Relaxed structures: AgAlO2

In AgAlO2, one Al atom in 8 was replaced by Fe, Se or Au. All runs used one cell of 32 atoms, in which the atoms and the lattice relaxed.

AgAlO2 (P63/mmc), relaxed in HISS (our DFT code):
{"group": "P6_3/mmc", "cell": {"a": 2.878, "c": 12.165}, "sites": [["Ag", "2c", "1/3", "2/3", 0.25], ["Al", "2a", 0, 0, 0], ["O", "4f", "1/3", "2/3", 0.0781]]}

AgAlO2 (P63/mmc), relaxed in LDA (SIESTA):
{"group": "P6_3/mmc", "cell": {"a": 2.859, "c": 12.096}, "sites": [["Ag", "2c", "1/3", "2/3", 0.25], ["Al", "2a", 0, 0, 0], ["O", "4f", "1/3", "2/3", 0.0787]]}

Fe substituting for Al in AgAlO2 (P63/mmc), 1 in 8, spin-polarized, relaxed in r2SCAN (our DFT code):
{"group": "P-3m1", "cell": {"a": 5.801, "c": 12.278}, "sites": [["Ag", "2d", "1/3", "2/3", 0.7496], ["Ag", "6i", 0.1673, 0.3345, 0.2509], ["Al", "1b", 0, 0, 0.5], ["Al", "3e", 0, 0.5, 0], ["Al", "3f", 0, 0.5, 0.5], ["Fe", "1a", 0, 0, 0], ["O", "2d", "1/3", "2/3", 0.5775], ["O", "2d", "1/3", "2/3", 0.9211], ["O", "6i", 0.1666, 0.3332, 0.4227], ["O", "6i", 0.1738, 0.3476, 0.0797]]}

Fe substituting for Al in AgAlO2 (P63/mmc), 1 in 8, spin-polarized, relaxed in PBEsol (our DFT code):
{"group": "P-3m1", "cell": {"a": 5.8, "c": 12.203}, "sites": [["Ag", "2d", "1/3", "2/3", 0.7497], ["Ag", "6i", 0.1674, 0.3348, 0.2508], ["Al", "1b", 0, 0, 0.5], ["Al", "3e", 0, 0.5, 0], ["Al", "3f", 0, 0.5, 0.5], ["Fe", "1a", 0, 0, 0], ["O", "2d", "1/3", "2/3", 0.5783], ["O", "2d", "1/3", "2/3", 0.9206], ["O", "6i", 0.1666, 0.3332, 0.4221], ["O", "6i", 0.1736, 0.3472, 0.0805]]}

Fe substituting for Al in AgAlO2 (P63/mmc), 1 in 8, spin-polarized, relaxed in r2SCAN+rVV10 (our DFT code):
{"group": "P-3m1", "cell": {"a": 5.78, "c": 12.251}, "sites": [["Ag", "2d", "1/3", "2/3", 0.7496], ["Ag", "6i", 0.1672, 0.3345, 0.2509], ["Al", "1b", 0, 0, 0.5], ["Al", "3e", 0, 0.5, 0], ["Al", "3f", 0, 0.5, 0.5], ["Fe", "1a", 0, 0, 0], ["O", "2d", "1/3", "2/3", 0.5777], ["O", "2d", "1/3", "2/3", 0.921], ["O", "6i", 0.1666, 0.3332, 0.4225], ["O", "6i", 0.1738, 0.3475, 0.08]]}

Fe substituting for Al in AgAlO2 (P63/mmc), 1 in 8, spin-polarized, relaxed in HISS (our DFT code):
{"group": "P-3m1", "cell": {"a": 5.799, "c": 12.184}, "sites": [["Ag", "2d", "1/3", "2/3", 0.7495], ["Ag", "6i", 0.1672, 0.3345, 0.251], ["Al", "1b", 0, 0, 0.5], ["Al", "3e", 0, 0.5, 0], ["Al", "3f", 0, 0.5, 0.5], ["Fe", "1a", 0, 0, 0], ["O", "2d", "1/3", "2/3", 0.5777], ["O", "2d", "1/3", "2/3", 0.9207], ["O", "6i", 0.1666, 0.3332, 0.4225], ["O", "6i", 0.1734, 0.3468, 0.0797]]}

Fe substituting for Al in AgAlO2 (P63/mmc), 1 in 8, spin-polarized, relaxed in HSE06 (our DFT code):
{"group": "P-3m1", "cell": {"a": 5.819, "c": 12.237}, "sites": [["Ag", "2d", "1/3", "2/3", 0.7495], ["Ag", "6i", 0.1673, 0.3345, 0.251], ["Al", "1b", 0, 0, 0.5], ["Al", "3e", 0, 0.5, 0], ["Al", "3f", 0, 0.5, 0.5], ["Fe", "1a", 0, 0, 0], ["O", "2d", "1/3", "2/3", 0.5776], ["O", "2d", "1/3", "2/3", 0.9209], ["O", "6i", 0.1666, 0.3332, 0.4226], ["O", "6i", 0.1735, 0.347, 0.0796]]}

Se substituting for Al in AgAlO2 (P63/mmc), 1 in 8, relaxed in r2SCAN (our DFT code):
{"group": "P-3m1", "cell": {"a": 5.813, "c": 12.553}, "sites": [["Ag", "2d", "1/3", "2/3", 0.7486], ["Ag", "6i", 0.1674, 0.3348, 0.2548], ["Al", "1b", 0, 0, 0.5], ["Al", "3e", 0, 0.5, 0], ["Al", "3f", 0, 0.5, 0.5], ["O", "2d", "1/3", "2/3", 0.5767], ["O", "2d", "1/3", "2/3", 0.9237], ["O", "6i", 0.1668, 0.3335, 0.4247], ["O", "6i", 0.1758, 0.3516, 0.0797], ["Se", "1a", 0, 0, 0]]}

Se substituting for Al in AgAlO2 (P63/mmc), 1 in 8, relaxed in PBEsol (our DFT code):
{"group": "P-3m1", "cell": {"a": 5.813, "c": 12.465}, "sites": [["Ag", "2d", "1/3", "2/3", 0.7488], ["Ag", "6i", 0.1675, 0.335, 0.2545], ["Al", "1b", 0, 0, 0.5], ["Al", "3e", 0, 0.5, 0], ["Al", "3f", 0, 0.5, 0.5], ["O", "2d", "1/3", "2/3", 0.5775], ["O", "2d", "1/3", "2/3", 0.923], ["O", "6i", 0.1668, 0.3335, 0.424], ["O", "6i", 0.1756, 0.3512, 0.0807], ["Se", "1a", 0, 0, 0]]}

Se substituting for Al in AgAlO2 (P63/mmc), 1 in 8, relaxed in r2SCAN+rVV10 (our DFT code):
{"group": "P-3m1", "cell": {"a": 5.793, "c": 12.518}, "sites": [["Ag", "2d", "1/3", "2/3", 0.7487], ["Ag", "6i", 0.1674, 0.3347, 0.2547], ["Al", "1b", 0, 0, 0.5], ["Al", "3e", 0, 0.5, 0], ["Al", "3f", 0, 0.5, 0.5], ["O", "2d", "1/3", "2/3", 0.577], ["O", "2d", "1/3", "2/3", 0.9235], ["O", "6i", 0.1668, 0.3335, 0.4245], ["O", "6i", 0.1759, 0.3518, 0.08], ["Se", "1a", 0, 0, 0]]}

Se substituting for Al in AgAlO2 (P63/mmc), 1 in 8, relaxed in HSE06 (VASP):
{"group": "P-3m1", "cell": {"a": 5.829, "c": 12.517}, "sites": [["Ag", "2d", "1/3", "2/3", 0.7486], ["Ag", "6i", 0.1675, 0.335, 0.2547], ["Al", "1b", 0, 0, 0.5], ["Al", "3e", 0, 0.5, 0], ["Al", "3f", 0, 0.5, 0.5], ["O", "2d", "1/3", "2/3", 0.577], ["O", "2d", "1/3", "2/3", 0.9237], ["O", "6i", 0.1668, 0.3336, 0.4246], ["O", "6i", 0.1745, 0.349, 0.0792], ["Se", "1a", 0, 0, 0]]}

Au substituting for Al in AgAlO2 (P63/mmc), 1 in 8, relaxed in r2SCAN (our DFT code):
{"group": "P-3m1", "cell": {"a": 5.863, "c": 12.325}, "sites": [["Ag", "2d", "1/3", "2/3", 0.7486], ["Ag", "6i", 0.1685, 0.337, 0.2527], ["Al", "1b", 0, 0, 0.5], ["Al", "3e", 0, 0.5, 0], ["Al", "3f", 0, 0.5, 0.5], ["Au", "1a", 0, 0, 0], ["O", "2d", "1/3", "2/3", 0.5768], ["O", "2d", "1/3", "2/3", 0.9195], ["O", "6i", 0.1665, 0.333, 0.4238], ["O", "6i", 0.1844, 0.3688, 0.0823]]}

Au substituting for Al in AgAlO2 (P63/mmc), 1 in 8, relaxed in PBEsol (our DFT code):
{"group": "P-3m1", "cell": {"a": 5.859, "c": 12.257}, "sites": [["Ag", "2d", "1/3", "2/3", 0.7488], ["Ag", "6i", 0.1688, 0.3375, 0.2529], ["Al", "1b", 0, 0, 0.5], ["Al", "3e", 0, 0.5, 0], ["Al", "3f", 0, 0.5, 0.5], ["Au", "1a", 0, 0, 0], ["O", "2d", "1/3", "2/3", 0.5776], ["O", "2d", "1/3", "2/3", 0.9193], ["O", "6i", 0.1665, 0.3329, 0.4232], ["O", "6i", 0.1839, 0.3679, 0.0833]]}

Au substituting for Al in AgAlO2 (P63/mmc), 1 in 8, relaxed in r2SCAN+rVV10 (our DFT code):
{"group": "P-3m1", "cell": {"a": 5.84, "c": 12.299}, "sites": [["Ag", "2d", "1/3", "2/3", 0.7487], ["Ag", "6i", 0.1684, 0.3368, 0.2527], ["Al", "1b", 0, 0, 0.5], ["Al", "3e", 0, 0.5, 0], ["Al", "3f", 0, 0.5, 0.5], ["Au", "1a", 0, 0, 0], ["O", "2d", "1/3", "2/3", 0.5771], ["O", "2d", "1/3", "2/3", 0.9195], ["O", "6i", 0.1665, 0.333, 0.4236], ["O", "6i", 0.1844, 0.3688, 0.0827]]}

Au substituting for Al in AgAlO2 (P63/mmc), 1 in 8, relaxed in HSE06 (VASP):
{"group": "P-3m1", "cell": {"a": 5.881, "c": 12.273}, "sites": [["Ag", "2d", "1/3", "2/3", 0.7485], ["Ag", "6i", 0.1689, 0.3377, 0.2526], ["Al", "1b", 0, 0, 0.5], ["Al", "3e", 0, 0.5, 0], ["Al", "3f", 0, 0.5, 0.5], ["Au", "1a", 0, 0, 0], ["O", "2d", "1/3", "2/3", 0.577], ["O", "2d", "1/3", "2/3", 0.919], ["O", "6i", 0.1665, 0.333, 0.4236], ["O", "6i", 0.184, 0.3679, 0.0821]]}

Au substituting for Al in AgAlO2 (P63/mmc), 1 in 8, relaxed in LDA (SIESTA):
{"group": "P-3m1", "cell": {"a": 5.814, "c": 12.168}, "sites": [["Ag", "2d", "1/3", "2/3", 0.7489], ["Ag", "6i", 0.1683, 0.3366, 0.253], ["Al", "1b", 0, 0, 0.5], ["Al", "3e", 0, 0.5, 0], ["Al", "3f", 0, 0.5, 0.5], ["Au", "1a", 0, 0, 0], ["O", "2d", "1/3", "2/3", 0.5778], ["O", "2d", "1/3", "2/3", 0.9193], ["O", "6i", 0.1665, 0.3329, 0.423], ["O", "6i", 0.1848, 0.3697, 0.0838]]}
